Crystal record: SrMg6In2 (P4/mmm)

SrMg6In2 was modelled from SrMg6Ga2 (P4/mmm) by replacing Ga by In.

Our DFT code relaxed the cell in r2SCAN, with our DFT code's soft PAW datasets, plane waves to 500 eV, Gaussian smearing of 0.1 eV. A copy was also relaxed with the hybrid HSE06 (our DFT code), PBEsol (our DFT code) and the machine-learned potential PET-OMat-S.

Computing times, on virtual CPUs of a shared AMD EPYC server
Method | k-points | One run
r2SCAN (our DFT code) | 7×7×3 | 47 s on 1 CPU
r2SCAN (VASP) | 7×7×3 | not given
PBEsol (our DFT code) | 7×7×3 | 20 s on 1 CPU
TM (VASP) | 7×7×3 | not given
SCAN (VASP) | 7×7×3 | not given
HSE06 (our DFT code) | 7×7×3 | 31 s on 6 CPUs
PET-OMat-S | n/a | 1 s on 1 CPU
One run is the wall time to compute the 9-atom cell from scratch, at fixed geometry with those k-points, plus any analysis of its bands, orbitals and charges, which differs between methods.

HSE06 tends to make a metal's bands too wide and its moments too large, so a GGA is often nearer to measurement. The density of states is a broadened average over interpolated bands, and can be 20% or more from the value at the Fermi level itself.

The crystal is tetragonal (P4/mmm). Its primitive cell in JSON:
{"lattice_angstrom": [[4.6788, 0.0, 0.0], [0.0, 4.6788, 0.0], [0.0, 0.0, 10.6066]], "species": ["Mg", "Mg", "Mg", "Mg", "Mg", "Mg", "In", "In", "Sr"], "fractional": [[0.0, 0.0, 0.5], [0.5, 0.5, 0.5], [0.0, 0.5, 0.2965], [0.0, 0.5, 0.7035], [0.5, 0.0, 0.2965], [0.5, 0.0, 0.7035], [0.5, 0.5, 0.1339], [0.5, 0.5, 0.8661], [0.0, 0.0, 0.0]]}

At 0 K, r2SCAN finds no imaginary vibration at the zone centre.

Property | r2SCAN | HSE06 | PBEsol | PET-OMat-S
Formation energy (eV/atom) | −0.194 | −0.165 | −0.158 | −0.144
Volume per atom (Å³) | 25.80 | 26.09 | 25.37 | 26.23
Bulk modulus (GPa) | n/a | 36 | 38 | 33
Density of states within 0.4 eV of E_F (states/eV per atom) | 0.39 | 0.36 | 0.42 | n/a

It has no band gap in r2SCAN, and the states at the Fermi level are mainly In p and Mg p. It has none in HSE06 either.